Relaxed structures: MgIn5Se8

One point defect at a time was put into MgIn5Se8: Se vacancy (next to 3 In and 1 Mg); In vacancy (4-fold site); C interstitial. The perfect cell has 28 atoms. Its lattice was held, and the atoms relaxed.

MgIn5Se8 (I-4m2), relaxed in r2SCAN:
{"group": "I-4m2", "cell": {"a": 8.095, "c": 11.448}, "sites": [["In", "2d", 0, 0.5, 0.75], ["In", "8i", 0, 0.255, 0.3726], ["Mg", "2a", 0, 0, 0], ["Se", "8i", 0, 0.2325, 0.6162], ["Se", "8i", 0, 0.2625, 0.1315]]}

MgIn5Se8 (I-4m2), relaxed in PBEsol:
{"group": "I-4m2", "cell": {"a": 8.056, "c": 11.393}, "sites": [["In", "2d", 0, 0.5, 0.75], ["In", "8i", 0, 0.2551, 0.3727], ["Mg", "2a", 0, 0, 0], ["Se", "8i", 0, 0.2317, 0.616], ["Se", "8i", 0, 0.2631, 0.1318]]}

A neutral Se vacancy (next to 3 In and 1 Mg) in MgIn5Se8 (I-4m2), 28-atom cell, relaxed in r2SCAN:
27
Lattice="0 5.7239 -5.7239 0 5.7239 5.7239 11.4479 0 0" pbc="T T T"
Se 4.385 4.355 -4.355
In 7.166 4.342 -4.342
Se 9.943 4.233 -4.233
In 4.324 7.178 -3.668
In 3.026 2.76 -2.76
Se 7.262 4.238 -1.569
In 1.038 7.334 -1.61
In 6.935 1.512 -1.512
Se 9.882 1.498 -1.498
In 10.054 4.192 -1.491
In 4.324 9.392 -1.454
Se 1.388 4.503 -1.42
Se 9.888 7.02 -1.296
Se 4.301 1.164 -1.164
Mg 0.008 0.022 -0.022
Mg 5.965 5.554 0.17
Se 1.388 7.143 1.221
Se 7.122 1.389 1.278
Se 10.173 4.45 1.274
Se 4.227 4.318 1.406
In 1.568 4.364 1.36
Se 1.451 1.588 1.473
In 10.054 7.215 1.532
Se 7.262 7.293 1.486
In 8.624 2.941 2.783
Se 1.451 4.251 4.136
Se 7.122 4.446 4.335

A neutral Se vacancy (next to 3 In and 1 Mg) in MgIn5Se8 (I-4m2), 28-atom cell, relaxed in PBEsol:
27
Lattice="0 5.6963 -5.6963 0 5.6963 5.6963 11.3926 0 0" pbc="T T T"
Se 4.36 4.341 -4.341
In 7.132 4.316 -4.316
Se 9.896 4.21 -4.21
In 4.317 7.147 -3.672
In 3.013 2.732 -2.732
Se 7.221 4.224 -1.565
In 1.025 7.293 -1.597
In 6.885 1.513 -1.513
Se 9.8 1.48 -1.48
In 10.012 4.165 -1.479
In 4.317 9.368 -1.45
Se 1.39 4.482 -1.407
Se 9.825 6.973 -1.277
Se 4.266 1.115 -1.115
Mg 0.019 0.021 -0.021
Mg 5.863 5.611 0.085
Se 1.39 7.103 1.214
Se 7.073 1.38 1.266
Se 10.143 4.425 1.272
In 1.573 4.342 1.354
Se 4.231 4.286 1.411
Se 1.484 1.576 1.47
In 10.012 7.175 1.532
Se 7.221 7.261 1.472
In 8.578 2.927 2.769
Se 1.484 4.227 4.12
Se 7.073 4.43 4.317

A neutral In vacancy (4-fold site) in MgIn5Se8 (I-4m2), 28-atom cell, relaxed in r2SCAN:
{"group": "P-4m2", "cell": {"a": 8.095, "c": 11.448}, "sites": [["In", "1a", 0, 0, 0], ["In", "4j", 0, 0.2569, 0.622], ["In", "4k", 0.2563, 0.5, 0.8716], ["Mg", "2g", 0, 0.5, 0.2529], ["Se", "4j", 0, 0.232, 0.3811], ["Se", "4j", 0, 0.2642, 0.8691], ["Se", "4k", 0.2348, 0.5, 0.6365], ["Se", "4k", 0.2617, 0.5, 0.1148]]}

A neutral In vacancy (4-fold site) in MgIn5Se8 (I-4m2), 28-atom cell, relaxed in PBEsol:
{"group": "P-4m2", "cell": {"a": 8.056, "c": 11.393}, "sites": [["In", "1a", 0, 0, 0], ["In", "4j", 0, 0.2588, 0.6215], ["In", "4k", 0.2564, 0.5, 0.871], ["Mg", "2g", 0, 0.5, 0.2531], ["Se", "4j", 0, 0.2306, 0.3811], ["Se", "4j", 0, 0.2651, 0.8681], ["Se", "4k", 0.2371, 0.5, 0.6354], ["Se", "4k", 0.2619, 0.5, 0.1141]]}

A neutral C interstitial in MgIn5Se8 (I-4m2), 28-atom cell, relaxed in r2SCAN:
29
Lattice="0 5.7239 -5.7239 0 5.7239 5.7239 11.4479 0 0" pbc="T T T"
Se 1.584 7.139 -4.285
Se 7.071 7.075 -4.288
In 7.151 4.293 -4.173
Se 9.886 4.381 -4.235
In 8.503 8.591 -2.624
In 1.62 7.157 -1.565
Se 4.325 7.196 -1.595
In 9.854 3.97 -1.453
Se 7.098 4.322 -1.479
Se 1.559 9.865 -1.506
In 4.22 9.946 -1.488
In 7.346 1.577 -1.42
Se 10.162 6.881 -1.426
Se 1.307 4.311 -1.319
C 9.538 1.77 -1.147
Mg 5.725 5.804 0.057
Mg 10.49 1.249 0.701
In 10.02 7.446 1.127
Se 1.546 6.976 1.168
Se 4.389 10.096 1.311
In 4.34 1.443 1.394
Se 10.179 3.898 1.377
In 1.55 4.181 1.528
Se 4.295 4.178 1.483
Se 7.272 7.297 1.489
In 2.855 8.539 2.867
Se 10.542 6.422 3.449
Se 4.492 7.032 4.353
Se 7.017 4.467 4.468

A neutral C interstitial in MgIn5Se8 (I-4m2), 28-atom cell, relaxed in PBEsol:
29
Lattice="0 5.6963 -5.6963 0 5.6963 5.6963 11.3926 0 0" pbc="T T T"
Se 7.073 7.034 -4.269
Se 9.849 4.329 -4.211
In 7.124 4.248 -4.145
In 8.456 8.588 -2.602
In 1.598 7.126 -1.593
Se 4.301 7.174 -1.6
In 9.83 3.934 -1.462
Se 7.078 4.279 -1.463
Se 10.117 6.842 -1.477
Se 1.503 9.826 -1.502
In 4.16 9.913 -1.472
In 7.337 1.551 -1.398
Se 1.285 4.309 -1.311
Se 6.958 10.158 -1.223
C 9.535 1.732 -1.122
Mg 5.695 5.781 0.059
Mg 10.364 1.263 0.802
Se 1.527 6.934 1.144
In 10.01 7.372 1.099
Se 4.373 10.053 1.305
Se 1.56 1.408 1.397
In 4.334 1.441 1.374
Se 10.096 3.996 1.352
In 1.526 4.148 1.505
Se 4.263 4.159 1.482
Se 7.271 7.236 1.501
In 2.83 8.497 2.854
Se 10.543 6.368 3.453
Se 4.488 6.996 4.324
